Relaxed structures: Cd4ZnSeTe4

Biaxial strain was applied to Cd4ZnSeTe4 in the (001) plane. Positive strain is tensile. Indices refer to the conventional cell of the ordered crystal (I-4m2). The atoms and the rest of the lattice relaxed, so that the only stress is the imposed one.

Cd4ZnSeTe4 (I-4m2), relaxed in PBEsol+D3(BJ) (VASP):
{"group": "I-4m2", "cell": {"a": 4.419, "c": 31.292}, "sites": [["Cd", "4e", 0, 0, 0.2042], ["Cd", "4e", 0, 0, 0.4016], ["Se", "2d", 0, 0.5, 0.75], ["Te", "4f", 0, 0.5, 0.1513], ["Te", "4f", 0, 0.5, 0.5452], ["Zn", "2a", 0, 0, 0]]}

Cd4ZnSeTe4 (I-4m2), relaxed in LDA (SIESTA):
{"group": "I-4m2", "cell": {"a": 4.452, "c": 31.43}, "sites": [["Cd", "4e", 0, 0, 0.2042], ["Cd", "4e", 0, 0, 0.4011], ["Se", "2d", 0, 0.5, 0.75], ["Te", "4f", 0, 0.5, 0.1516], ["Te", "4f", 0, 0.5, 0.5459], ["Zn", "2a", 0, 0, 0]]}

Cd4ZnSeTe4 (I-4m2), -0.75% biaxial strain in the (001) plane, relaxed in HSE06 (our DFT code):
{"group": "I-4m2", "cell": {"a": 4.484, "c": 32.356}, "sites": [["Cd", "4e", 0, 0, 0.2042], ["Cd", "4e", 0, 0, 0.4013], ["Se", "2d", 0, 0.5, 0.75], ["Te", "4f", 0, 0.5, 0.1515], ["Te", "4f", 0, 0.5, 0.5456], ["Zn", "2a", 0, 0, 0]]}

Cd4ZnSeTe4 (I-4m2), -0.75% biaxial strain in the (001) plane, relaxed in PBEsol (our DFT code):
{"group": "I-4m2", "cell": {"a": 4.436, "c": 31.96}, "sites": [["Cd", "4e", 0, 0, 0.2042], ["Cd", "4e", 0, 0, 0.4015], ["Se", "2d", 0, 0.5, 0.75], ["Te", "4f", 0, 0.5, 0.1514], ["Te", "4f", 0, 0.5, 0.5453], ["Zn", "2a", 0, 0, 0]]}

Cd4ZnSeTe4 (I-4m2), -0.75% biaxial strain in the (001) plane, relaxed in r2SCAN (our DFT code):
{"group": "I-4m2", "cell": {"a": 4.477, "c": 32.292}, "sites": [["Cd", "4e", 0, 0, 0.2043], ["Cd", "4e", 0, 0, 0.4015], ["Se", "2d", 0, 0.5, 0.75], ["Te", "4f", 0, 0.5, 0.1514], ["Te", "4f", 0, 0.5, 0.5452], ["Zn", "2a", 0, 0, 0]]}

Cd4ZnSeTe4 (I-4m2), -0.75% biaxial strain in the (001) plane, relaxed in LDA (SIESTA):
{"group": "I-4m2", "cell": {"a": 4.419, "c": 31.755}, "sites": [["Cd", "4e", 0, 0, 0.2041], ["Cd", "4e", 0, 0, 0.4011], ["Se", "2d", 0, 0.5, 0.75], ["Te", "4f", 0, 0.5, 0.1515], ["Te", "4f", 0, 0.5, 0.5459], ["Zn", "2a", 0, 0, 0]]}

Cd4ZnSeTe4 (I-4m2), -1.5% biaxial strain in the (001) plane, relaxed in HSE06 (our DFT code):
{"group": "I-4m2", "cell": {"a": 4.45, "c": 32.656}, "sites": [["Cd", "4e", 0, 0, 0.2041], ["Cd", "4e", 0, 0, 0.4013], ["Se", "2d", 0, 0.5, 0.75], ["Te", "4f", 0, 0.5, 0.1514], ["Te", "4f", 0, 0.5, 0.5456], ["Zn", "2a", 0, 0, 0]]}

Cd4ZnSeTe4 (I-4m2), -1.5% biaxial strain in the (001) plane, relaxed in PBEsol (our DFT code):
{"group": "I-4m2", "cell": {"a": 4.402, "c": 32.27}, "sites": [["Cd", "4e", 0, 0, 0.2041], ["Cd", "4e", 0, 0, 0.4015], ["Se", "2d", 0, 0.5, 0.75], ["Te", "4f", 0, 0.5, 0.1513], ["Te", "4f", 0, 0.5, 0.5453], ["Zn", "2a", 0, 0, 0]]}

Cd4ZnSeTe4 (I-4m2), -1.5% biaxial strain in the (001) plane, relaxed in r2SCAN (our DFT code):
{"group": "I-4m2", "cell": {"a": 4.443, "c": 32.601}, "sites": [["Cd", "4e", 0, 0, 0.2042], ["Cd", "4e", 0, 0, 0.4015], ["Se", "2d", 0, 0.5, 0.75], ["Te", "4f", 0, 0.5, 0.1513], ["Te", "4f", 0, 0.5, 0.5452], ["Zn", "2a", 0, 0, 0]]}

Cd4ZnSeTe4 (I-4m2), -1.5% biaxial strain in the (001) plane, relaxed in LDA (SIESTA):
{"group": "I-4m2", "cell": {"a": 4.385, "c": 32.076}, "sites": [["Cd", "4e", 0, 0, 0.2041], ["Cd", "4e", 0, 0, 0.4012], ["Se", "2d", 0, 0.5, 0.75], ["Te", "4f", 0, 0.5, 0.1515], ["Te", "4f", 0, 0.5, 0.5459], ["Zn", "2a", 0, 0, 0]]}

Cd4ZnSeTe4 (I-4m2), -2.25% biaxial strain in the (001) plane, relaxed in HSE06 (our DFT code):
{"group": "I-4m2", "cell": {"a": 4.416, "c": 32.952}, "sites": [["Cd", "4e", 0, 0, 0.204], ["Cd", "4e", 0, 0, 0.4014], ["Se", "2d", 0, 0.5, 0.75], ["Te", "4f", 0, 0.5, 0.1513], ["Te", "4f", 0, 0.5, 0.5456], ["Zn", "2a", 0, 0, 0]]}

Cd4ZnSeTe4 (I-4m2), -2.25% biaxial strain in the (001) plane, relaxed in PBEsol (our DFT code):
{"group": "I-4m2", "cell": {"a": 4.369, "c": 32.576}, "sites": [["Cd", "4e", 0, 0, 0.204], ["Cd", "4e", 0, 0, 0.4015], ["Se", "2d", 0, 0.5, 0.75], ["Te", "4f", 0, 0.5, 0.1512], ["Te", "4f", 0, 0.5, 0.5453], ["Zn", "2a", 0, 0, 0]]}

Cd4ZnSeTe4 (I-4m2), -2.25% biaxial strain in the (001) plane, relaxed in r2SCAN (our DFT code):
{"group": "I-4m2", "cell": {"a": 4.409, "c": 32.906}, "sites": [["Cd", "4e", 0, 0, 0.2041], ["Cd", "4e", 0, 0, 0.4016], ["Se", "2d", 0, 0.5, 0.75], ["Te", "4f", 0, 0.5, 0.1513], ["Te", "4f", 0, 0.5, 0.5452], ["Zn", "2a", 0, 0, 0]]}

Cd4ZnSeTe4 (I-4m2), -2.25% biaxial strain in the (001) plane, relaxed in PBEsol+D3(BJ) (VASP):
{"group": "I-4m2", "cell": {"a": 4.32, "c": 32.269}, "sites": [["Cd", "4e", 0, 0, 0.204], ["Cd", "4e", 0, 0, 0.4017], ["Se", "2d", 0, 0.5, 0.75], ["Te", "4f", 0, 0.5, 0.1511], ["Te", "4f", 0, 0.5, 0.5452], ["Zn", "2a", 0, 0, 0]]}

Cd4ZnSeTe4 (I-4m2), -2.25% biaxial strain in the (001) plane, relaxed in LDA (SIESTA):
{"group": "I-4m2", "cell": {"a": 4.352, "c": 32.392}, "sites": [["Cd", "4e", 0, 0, 0.204], ["Cd", "4e", 0, 0, 0.4012], ["Se", "2d", 0, 0.5, 0.75], ["Te", "4f", 0, 0.5, 0.1514], ["Te", "4f", 0, 0.5, 0.5459], ["Zn", "2a", 0, 0, 0]]}

Cd4ZnSeTe4 (I-4m2), -2.25% biaxial strain in the (001) plane, other dimensions held, relaxed in HSE06 (our DFT code):
{"group": "I-4m2", "cell": {"a": 4.416, "c": 32.053}, "sites": [["Cd", "4e", 0, 0, 0.2042], ["Cd", "4e", 0, 0, 0.4014], ["Se", "2d", 0, 0.5, 0.75], ["Te", "4f", 0, 0.5, 0.1514], ["Te", "4f", 0, 0.5, 0.5455], ["Zn", "2a", 0, 0, 0]]}

Cd4ZnSeTe4 (I-4m2), -2.25% biaxial strain in the (001) plane, other dimensions held, relaxed in PBEsol (our DFT code):
{"group": "I-4m2", "cell": {"a": 4.369, "c": 31.647}, "sites": [["Cd", "4e", 0, 0, 0.2042], ["Cd", "4e", 0, 0, 0.4015], ["Se", "2d", 0, 0.5, 0.75], ["Te", "4f", 0, 0.5, 0.1513], ["Te", "4f", 0, 0.5, 0.5452], ["Zn", "2a", 0, 0, 0]]}

Cd4ZnSeTe4 (I-4m2), -2.25% biaxial strain in the (001) plane, other dimensions held, relaxed in r2SCAN (our DFT code):
{"group": "I-4m2", "cell": {"a": 4.409, "c": 31.982}, "sites": [["Cd", "4e", 0, 0, 0.2043], ["Cd", "4e", 0, 0, 0.4016], ["Se", "2d", 0, 0.5, 0.75], ["Te", "4f", 0, 0.5, 0.1514], ["Te", "4f", 0, 0.5, 0.5451], ["Zn", "2a", 0, 0, 0]]}

Cd4ZnSeTe4 (I-4m2), -2.25% biaxial strain in the (001) plane, other dimensions held, relaxed in LDA (SIESTA):
{"group": "I-4m2", "cell": {"a": 4.352, "c": 31.431}, "sites": [["Cd", "4e", 0, 0, 0.2041], ["Cd", "4e", 0, 0, 0.4012], ["Se", "2d", 0, 0.5, 0.75], ["Te", "4f", 0, 0.5, 0.1515], ["Te", "4f", 0, 0.5, 0.5457], ["Zn", "2a", 0, 0, 0]]}
